Co2PtPdNi4 (Pmmm)

Co2PtPdNi4 was modelled from Fe2PtPdNi4 (Pmmm; itself made from Ni3Fe by substitution) by replacing Fe by Co.

Method
PBEsol: plane-wave DFT (VASP), gave the structure
MACE-MPA-0: machine-learned potential, relaxed for itself
r2SCAN: meta-GGA DFT (VASP), at the PBEsol geometry

Computing times, on virtual CPUs of a shared server
Method | k-points | One run
PBEsol (VASP) | 10×10×5 | 2.7 min on 6 CPUs
r2SCAN (VASP) | 10×10×5 | 11 min on 16 CPUs
MACE-MPA-0 | n/a | under 1 s on 1 CPU
One run is the wall time to compute the 8-atom cell from scratch, at fixed geometry with those k-points, plus any analysis of its bands, orbitals and charges, which differs between methods.

The density of states is a broadened average over interpolated bands, and can be 20% or more from the value at the Fermi level itself. The spins were started parallel, and another order may lie lower.

Structure
The crystal is orthorhombic (Pmmm). Its primitive cell in extended XYZ format, in Å:
8
Lattice="3.6083 0 0 0 3.5876 0 0 0 7.1806" pbc="T T T"
Co 0 0 5.387
Co 0 0 1.793
Ni 0 1.794 0
Ni 1.804 1.794 5.385
Ni 1.804 1.794 1.795
Ni 1.804 0 3.59
Pd 1.804 0 0
Pt 0 1.794 3.59

Stability
At 0 K, MACE-MPA-0 finds no imaginary vibration in a supercell of 32 atoms.

Properties
Formation energy (eV/atom): PBEsol gives 0.003, MACE-MPA-0 gives 0.000
Spin moment per atom (μB): PBEsol gives 0.89, r2SCAN gives 0.97
Volume per atom (Å³): PBEsol gives 11.62, MACE-MPA-0 gives 12.25
Bulk modulus (GPa): MACE-MPA-0 gives 203
Density of states at E_F (states/eV per atom): PBEsol gives 1.45, r2SCAN gives 1.02

It has no band gap in PBEsol, and the states at the Fermi level are mainly Ni d and Co d.